Cubic Zn3CdSn8 from first principles

Zn3CdSn8 was modelled from ZnSn2 (Fm-3m) by replacing 25% of the Zn by Cd in an ordered pattern.

How was it computed?
Our DFT code relaxed the cell in r2SCAN, with our DFT code's soft PAW datasets, plane waves to 500 eV, Gaussian smearing of 0.1 eV. A copy was also relaxed with the hybrid HSE06 (our DFT code), PBEsol (our DFT code) and the machine-learned potential PET-OMAD-S.

Computing times, on virtual CPUs of a shared AMD EPYC server
Method | k-points | One run
r2SCAN (our DFT code) | 5×5×5 | 34 s on 1 CPU
r2SCAN (VASP) | 5×5×5 | not given
PBEsol (our DFT code) | 5×5×5 | 25 s on 1 CPU
r2SCAN (our DFT code, second run) | 5×5×5 | 26 s on 1 CPU
HSE06 (our DFT code) | 5×5×5 | 33 s on 8 CPUs
PET-OMAD-S | n/a | under 1 s on 1 CPU
One run is the wall time to compute the 12-atom cell from scratch, at fixed geometry with those k-points, plus any analysis of its bands, orbitals and charges, which differs between methods.

Where are the atoms?
{"space_group": "Pm-3m (No. 221)", "abc_angstrom": [6.769, 6.769, 6.769], "angles": [90, 90, 90], "sites": [["Cd", "1a", 0, 0, 0], ["Zn", "3c", 0, 0.5, 0.5], ["Sn", "8g", 0.2588, 0.2588, 0.2588]]}

What does the calculation predict?
Formation energy (eV/atom): r2SCAN gives 0.154, HSE06 gives 0.138, PBEsol gives 0.055, PET-OMAD-S gives 0.070
Volume per atom (Å³): r2SCAN gives 25.84, HSE06 gives 26.15, PBEsol gives 25.25, PET-OMAD-S gives 25.13
Bulk modulus (GPa): HSE06 gives 51, PBEsol gives 55
Shear modulus (GPa): HSE06 gives 8, PBEsol gives 7

It has no band gap in r2SCAN. It has none in HSE06 either.

What is known of its stability?
At 0 K, r2SCAN finds no imaginary vibration at the zone centre, though PET-OMAD-S finds it unstable against strain. In r2SCAN it is unstable against its elements.